Relaxed structures: Pt2Al3

In Pt2Al3, every Pt atom was replaced by Ru or Au. Each began in the structure of Pt2Al3, and the atoms and the lattice relaxed within its symmetry.

Pt2Al3 (P-3m1), relaxed in LDA (Quantum ESPRESSO):
{"group": "P-3m1", "cell": {"a": 4.168, "c": 5.147}, "sites": [["Al", "1a", 0, 0, 0], ["Al", "2d", "1/3", "2/3", 0.6466], ["Pt", "2d", "1/3", "2/3", 0.165]]}

Ru2Al3 (P-3m1), relaxed in r2SCAN (our DFT code):
{"group": "P-3m1", "cell": {"a": 4.188, "c": 5.044}, "sites": [["Al", "1a", 0, 0, 0], ["Al", "2d", "1/3", "2/3", 0.6476], ["Ru", "2d", "1/3", "2/3", 0.1551]]}

Ru2Al3 (P-3m1), relaxed in PBEsol (our DFT code):
{"group": "P-3m1", "cell": {"a": 4.179, "c": 5.038}, "sites": [["Al", "1a", 0, 0, 0], ["Al", "2d", "1/3", "2/3", 0.6455], ["Ru", "2d", "1/3", "2/3", 0.1525]]}

Ru2Al3 (P-3m1), relaxed in LDA (Quantum ESPRESSO):
{"group": "P-3m1", "cell": {"a": 4.144, "c": 4.995}, "sites": [["Al", "1a", 0, 0, 0], ["Al", "2d", "1/3", "2/3", 0.6459], ["Ru", "2d", "1/3", "2/3", 0.1533]]}

Ru2Al3 (P-3m1), relaxed in r2SCAN-L (VASP):
{"group": "P-3m1", "cell": {"a": 4.195, "c": 5.056}, "sites": [["Al", "1a", 0, 0, 0], ["Al", "2d", "1/3", "2/3", 0.6487], ["Ru", "2d", "1/3", "2/3", 0.1569]]}

Ru2Al3 (P-3m1), relaxed in r2SCAN+D3(BJ) (our DFT code):
{"group": "P-3m1", "cell": {"a": 4.169, "c": 5.022}, "sites": [["Al", "1a", 0, 0, 0], ["Al", "2d", "1/3", "2/3", 0.6479], ["Ru", "2d", "1/3", "2/3", 0.1559]]}

Ru2Al3 (P-3m1), relaxed in HSE06 (our DFT code):
{"group": "P-3m1", "cell": {"a": 4.176, "c": 5.007}, "sites": [["Al", "1a", 0, 0, 0], ["Al", "2d", "1/3", "2/3", 0.6531], ["Ru", "2d", "1/3", "2/3", 0.1597]]}

Au2Al3 (P-3m1), unstable to distortion according to a learned potential, relaxed in r2SCAN+D3(BJ) (our DFT code):
{"group": "P-3m1", "cell": {"a": 4.266, "c": 5.52}, "sites": [["Al", "1a", 0, 0, 0], ["Al", "2d", "1/3", "2/3", 0.6647], ["Au", "2d", "1/3", "2/3", 0.2063]]}

Au2Al3 (P-3m1), held on the lattice of Pt2Al3, relaxed in r2SCAN (our DFT code):
{"group": "P-3m1", "cell": {"a": 4.209, "c": 5.195}, "sites": [["Al", "1a", 0, 0, 0], ["Al", "2d", "1/3", "2/3", 0.6634], ["Au", "2d", "1/3", "2/3", 0.1952]]}

Au2Al3 (P-3m1), held on the lattice of Pt2Al3, relaxed in PBEsol (our DFT code):
{"group": "P-3m1", "cell": {"a": 4.203, "c": 5.187}, "sites": [["Al", "1a", 0, 0, 0], ["Al", "2d", "1/3", "2/3", 0.662], ["Au", "2d", "1/3", "2/3", 0.1926]]}

Au2Al3 (P-3m1), held on the lattice of Pt2Al3, relaxed in LDA (Quantum ESPRESSO):
{"group": "P-3m1", "cell": {"a": 4.168, "c": 5.147}, "sites": [["Al", "1a", 0, 0, 0], ["Al", "2d", "1/3", "2/3", 0.6625], ["Au", "2d", "1/3", "2/3", 0.1936]]}

Au2Al3 (P-3m1), held on the lattice of Pt2Al3, relaxed in r2SCAN-L (VASP):
{"group": "P-3m1", "cell": {"a": 4.215, "c": 5.216}, "sites": [["Al", "1a", 0, 0, 0], ["Al", "2d", "1/3", "2/3", 0.6658], ["Au", "2d", "1/3", "2/3", 0.1981]]}

Au2Al3 (P-3m1), held on the lattice of Pt2Al3, relaxed in r2SCAN+D3(BJ) (our DFT code):
{"group": "P-3m1", "cell": {"a": 4.189, "c": 5.174}, "sites": [["Al", "1a", 0, 0, 0], ["Al", "2d", "1/3", "2/3", 0.6626], ["Au", "2d", "1/3", "2/3", 0.1944]]}

Au2Al3 (P-3m1), held on the lattice of Pt2Al3, relaxed in HSE06 (our DFT code):
{"group": "P-3m1", "cell": {"a": 4.209, "c": 5.182}, "sites": [["Al", "1a", 0, 0, 0], ["Al", "2d", "1/3", "2/3", 0.6596], ["Au", "2d", "1/3", "2/3", 0.1903]]}
